Relaxed structures: TaWS4

In TaWS4, one S atom in 16 (next to 3 Ta) was replaced by P, As or I. All runs used one cell of 24 atoms, in which the atoms and the lattice relaxed.

As substituting for S (next to 3 Ta) in TaWS4 (P-6m2), 1 in 16, relaxed in rev-vdW-DF2 (Quantum ESPRESSO):
{"group": "P3m1", "cell": {"a": 6.486, "c": 12.413}, "sites": [["As", "1a", 0, 0, 0.1478], ["S", "1a", 0, 0, 0.8666], ["S", "1b", "1/3", "2/3", 0.3757], ["S", "1b", "1/3", "2/3", 0.626], ["S", "3d", 0.3332, 0.1666, 0.3761], ["S", "3d", 0.3334, 0.1667, 0.6261], ["S", "3d", 0.5003, 0.0007, 0.1255], ["S", "3d", 0.501, 0.0021, 0.8695], ["Ta", "1b", "1/3", "2/3", 0.9988], ["Ta", "3d", 0.3268, 0.1634, 0.9965], ["W", "1a", 0, 0, 0.5011], ["W", "3d", 0.0001, 0.5001, 0.501]]}

I substituting for S (next to 3 Ta) in TaWS4 (P-6m2), 1 in 16, relaxed in rev-vdW-DF2 (Quantum ESPRESSO):
{"group": "P3m1", "cell": {"a": 6.528, "c": 12.636}, "sites": [["I", "1a", 0, 0, 0.1504], ["S", "1a", 0, 0, 0.8763], ["S", "1b", "1/3", "2/3", 0.3829], ["S", "1b", "1/3", "2/3", 0.6283], ["S", "3d", 0.0021, 0.5011, 0.8634], ["S", "3d", 0.0026, 0.5013, 0.1174], ["S", "3d", 0.3326, 0.1663, 0.6281], ["S", "3d", 0.3352, 0.1676, 0.3836], ["Ta", "1b", "1/3", "2/3", 0.9898], ["Ta", "3d", 0.3516, 0.1758, 0.9904], ["W", "1a", 0, 0, 0.5053], ["W", "3d", 0.0005, 0.5002, 0.506]]}
